Relaxed structures: Pt3Al

In Pt3Al, one Pt atom in 24 (site 1 of 2) was replaced by Ta or W. All runs used one cell of 32 atoms, in which the atoms and the lattice relaxed.

Ta substituting for Pt (site 1 of 2) in Pt3Al (I4/mcm), 1 in 24, relaxed in r2SCAN (our DFT code):
{"group": "I422", "cell": {"a": 7.824, "c": 15.534}, "sites": [["Al", "8g", 0.2353, 0.2353, 0.5], ["Al", "8j", 0.2499, 0.2501, 0.75], ["Pt", "2b", 0, 0, 0.5], ["Pt", "4c", 0, 0.5, 0], ["Pt", "4d", 0, 0.5, 0.25], ["Pt", "4e", 0, 0, 0.2475], ["Pt", "16k", 0.0035, 0.2506, 0.3738], ["Pt", "16k", 0.0039, 0.2492, 0.8803], ["Ta", "2a", 0, 0, 0]]}

Ta substituting for Pt (site 1 of 2) in Pt3Al (I4/mcm), 1 in 24, relaxed in PBEsol (our DFT code):
{"group": "I422", "cell": {"a": 7.791, "c": 15.477}, "sites": [["Al", "8g", 0.2361, 0.2361, 0.5], ["Al", "8j", 0.2499, 0.2501, 0.75], ["Pt", "2b", 0, 0, 0.5], ["Pt", "4c", 0, 0.5, 0], ["Pt", "4d", 0, 0.5, 0.25], ["Pt", "4e", 0, 0, 0.2478], ["Pt", "16k", 0.0024, 0.2507, 0.3738], ["Pt", "16k", 0.0028, 0.2494, 0.8798], ["Ta", "2a", 0, 0, 0]]}

Ta substituting for Pt (site 1 of 2) in Pt3Al (I4/mcm), 1 in 24, relaxed in rMS-RPBEl (VASP) (doubtful):
{"group": "I422", "cell": {"a": 7.789, "c": 15.471}, "sites": [["Al", "8g", 0.2363, 0.2363, 0.5], ["Al", "8j", 0.25, 0.25, 0.25], ["Pt", "2b", 0, 0, 0.5], ["Pt", "4c", 0, 0.5, 0], ["Pt", "4d", 0, 0.5, 0.25], ["Pt", "4e", 0, 0, 0.2479], ["Pt", "16k", 0.0001, 0.2507, 0.6261], ["Pt", "16k", 0.0001, 0.2497, 0.1205], ["Ta", "2a", 0, 0, 0]]}

Ta substituting for Pt (site 1 of 2) in Pt3Al (I4/mcm), 1 in 24, relaxed in r2SCAN+SOC (our DFT code):
{"group": "I422", "cell": {"a": 7.818, "c": 15.516}, "sites": [["Al", "8g", 0.2357, 0.2357, 0.5], ["Al", "8j", 0.2499, 0.2501, 0.75], ["Pt", "2b", 0, 0, 0.5], ["Pt", "4c", 0, 0.5, 0], ["Pt", "4d", 0, 0.5, 0.25], ["Pt", "4e", 0, 0, 0.2476], ["Pt", "16k", 0.001, 0.2506, 0.3738], ["Pt", "16k", 0.0013, 0.2493, 0.88], ["Ta", "2a", 0, 0, 0]]}

Ta substituting for Pt (site 1 of 2) in Pt3Al (I4/mcm), 1 in 24, relaxed in HSE06 (our DFT code):
{"group": "I422", "cell": {"a": 7.803, "c": 15.505}, "sites": [["Al", "8g", 0.2347, 0.2347, 0.5], ["Al", "8j", 0.2499, 0.2501, 0.75], ["Pt", "2b", 0, 0, 0.5], ["Pt", "4c", 0, 0.5, 0], ["Pt", "4d", 0, 0.5, 0.25], ["Pt", "4e", 0, 0, 0.2478], ["Pt", "16k", 0.0068, 0.2507, 0.3741], ["Pt", "16k", 0.0078, 0.2491, 0.8803], ["Ta", "2a", 0, 0, 0]]}

W substituting for Pt (site 1 of 2) in Pt3Al (I4/mcm), 1 in 24, relaxed in r2SCAN (our DFT code):
{"group": "I422", "cell": {"a": 7.81, "c": 15.545}, "sites": [["Al", "8g", 0.2371, 0.2371, 0.5], ["Al", "8j", 0.2482, 0.2518, 0.75], ["Pt", "2b", 0, 0, 0.5], ["Pt", "4c", 0, 0.5, 0], ["Pt", "4d", 0, 0.5, 0.25], ["Pt", "4e", 0, 0, 0.2477], ["Pt", "16k", 0.0234, 0.2508, 0.3735], ["Pt", "16k", 0.0254, 0.2485, 0.881], ["W", "2a", 0, 0, 0]]}

W substituting for Pt (site 1 of 2) in Pt3Al (I4/mcm), 1 in 24, relaxed in PBEsol (our DFT code):
{"group": "I422", "cell": {"a": 7.775, "c": 15.478}, "sites": [["Al", "8g", 0.2387, 0.2387, 0.5], ["Al", "8j", 0.2495, 0.2505, 0.75], ["Pt", "2b", 0, 0, 0.5], ["Pt", "4c", 0, 0.5, 0], ["Pt", "4d", 0, 0.5, 0.25], ["Pt", "4e", 0, 0, 0.2482], ["Pt", "16k", 0.0085, 0.251, 0.3739], ["Pt", "16k", 0.0092, 0.2488, 0.88], ["W", "2a", 0, 0, 0]]}

W substituting for Pt (site 1 of 2) in Pt3Al (I4/mcm), 1 in 24, relaxed in HSE06 (our DFT code):
{"group": "I422", "cell": {"a": 7.795, "c": 15.488}, "sites": [["Al", "8g", 0.2363, 0.2363, 0.5], ["Al", "8j", 0.2484, 0.2516, 0.75], ["Pt", "2b", 0, 0, 0.5], ["Pt", "4c", 0, 0.5, 0], ["Pt", "4d", 0, 0.5, 0.25], ["Pt", "4e", 0, 0, 0.2477], ["Pt", "16k", 0.0218, 0.2509, 0.3737], ["Pt", "16k", 0.0244, 0.2483, 0.8814], ["W", "2a", 0, 0, 0]]}
